TiWPt6 (P-6m2)

TiWPt6 was built from VWPt6 (P-6m2) by replacing V by Ti.

Structure relaxed by r2SCAN in a DFT program. Relaxed separately: the hybrid HSE06 and PBEsol.

Computing times, on virtual CPUs of a shared AMD EPYC server
Method | k-points | One run
r2SCAN | 8×8×9 | 58 s on 1 CPU
PBEsol | 8×8×9 | 39 s on 1 CPU
HSE06 | 7×7×7 | 37 s on 8 CPUs
PBEsol+DMFT (w2dynamics) | 10×10×10 | not given
One run is the wall time to compute the 8-atom cell from scratch, at fixed geometry with those k-points, plus any analysis of its bands, orbitals and charges, which differs between methods. DMFT's k-points and times are for primitive cells, which can have fewer atoms, and one run covers its bands and all the iterations of its loop.

The resistivity is only the part that phonons cause in a perfect, ordered crystal, by the Boltzmann equation with harmonic phonons and no thermal expansion. In tests, half of 74 compounds measured 1.1 to 2 times r2SCAN's value, or 1.2 to 2.1 times PBEsol's, in part from their defects. A quarter measured more, carbides often several times as much, and a few about a third less than was computed. Spin-orbit coupling is left out, and can matter with Pt or W: in tests with Ta, W, Re, Ir and Pt, leaving it out put the resistivity 4 to 36% low. The mean over directions is the inverse of the mean conductivity, and is near a polycrystal's value. HSE06 tends to make a metal's bands too wide and its moments too large, so a GGA is often nearer to measurement.

data_TiWPt6
_symmetry_space_group_name_H-M 'P-6m2'
_symmetry_Int_Tables_number 187
_cell_length_a 5.525
_cell_length_b 5.525
_cell_length_c 4.593
_cell_angle_alpha 90
_cell_angle_beta 90
_cell_angle_gamma 120
loop_
_atom_site_label
_atom_site_fract_x
_atom_site_fract_y
_atom_site_fract_z
Ti1 0.6667 0.3333 0
W1 0 0 0.5
Pt1 0.1624 0.3248 0
Pt2 0.5015 0.003 0.5

Property | Method and value
Formation energy (eV/atom) | r2SCAN gives −0.581, HSE06 gives −0.649, PBEsol gives −0.573
Volume per atom (Å³) | r2SCAN gives 15.18, HSE06 gives 15.03, PBEsol gives 14.95
Resistivity from phonons at 300 K (mean over directions), in μΩ cm | r2SCAN gives 35.3, PBEsol gives 38.6
Bulk modulus (GPa) | PBEsol gives 289

It has no band gap in r2SCAN. It has none in HSE06 either. Dynamical mean-field theory (PBEsol+DMFT in w2dynamics; U = 3.7 eV and J = 0.57 eV on Ti d) describes the paramagnet at 600 K. Such results depend on U and J. The paramagnet is a Fermi liquid. It has a mass enhancement of 1.0 and no large unscreened d moment.

At 0 K, r2SCAN finds no imaginary vibration in a supercell of 96 atoms.